Al3GaSe4TeS (Pm)

Al3GaSe4TeS was derived from Ga2Se2Te (I41md) by making a 2 + 2 superlattice of Te and S (001) planes, then replacing 75% of the Ga by Al in an ordered pattern.

The geometry is from HSE06 (VASP, 450 eV cutoff) under symmetry constraints. Single-point runs followed with G0W0@r2SCAN (VASP).

Computing times, on virtual CPUs of a shared Intel Xeon server
Method | k-points | One run
HSE06 (VASP) | 2×2×2 | 6.3 min on 16 CPUs
r2SCAN (VASP) | 3×3×2 | 5.5 min on 2 CPUs
MVS (VASP) | 3×3×2 | 9.1 min on 1 CPU
M06-2X (VASP) | 2×2×1 | 6.6 min on 4 CPUs
G0W0@r2SCAN (VASP) | 2×2×2 | 20 min on 16 CPUs
evGW0@PBEsol (VASP) | 2×2×2 | 47 min on 16 CPUs
One run is the wall time to compute the 20-atom cell from scratch, at fixed geometry with those k-points, plus any analysis of its bands, orbitals and charges, which differs between methods. Semilocal runs correct the energies, forces and stresses of HSE06 (VASP) for a coarse k-mesh, and a single run's time leaves them out.

The G0W0@r2SCAN k-mesh misses a band edge, which was reached by a step of 0.15 eV along the r2SCAN bands. Spin-orbit coupling is left out of the properties listed below, though the crystal holds Te. The formation energy's elemental references include the S8 molecule. The HSE06 k-mesh is coarse, which can put its gap about 0.05 eV off.

Band gap (eV): HSE06 gives 2.67, G0W0@r2SCAN gives 3.33
Formation energy (eV/atom): HSE06 gives −0.878
Volume per atom (Å³): HSE06 gives 28.22

In HSE06 the gap is indirect. The self-consistent evGW0@PBEsol in the program VASP gives a band gap of 3.23 eV. M06-2X typically makes a semiconductor's gap 2.3 eV too wide. The hybrid M06-2X in the program VASP disagrees on the band gap, giving 5.13 eV. PBEsol in the program GPAW disagrees on the band gap, giving 1.68 eV.

At 0 K, the machine-learned potential PET-OMat-S+D3(BJ) finds no imaginary vibration at the zone centre.

The crystal is monoclinic (Pm). Its primitive cell in POSCAR format:
Al3GaSe4TeS
1.0
0 -7.125 0
-7.1506 0 -0.0135
-0.021 0 -11.077
Al Ga Se S Te
6 2 8 2 2
Direct
0.2672 0.5014 0.4985
0.7765 0.0005 0.0042
0.5 0.2353 0.7542
0 0.7199 0.2517
0.7328 0.5014 0.4985
0.2235 0.0005 0.0042
0.5 0.7619 0.7525
0 0.2723 0.2513
0.748 0.001 0.7875
0.2556 0.5002 0.2811
0.5 0.2538 0.537
0 0.7473 0.0344
0.252 0.001 0.7875
0.7444 0.5002 0.2811
0.5 0.7498 0.5332
0 0.2541 0.0316
0.5 0.4971 0.8611
0 0.5043 0.6015
0 0.9968 0.3971
0.5 0.0012 0.1501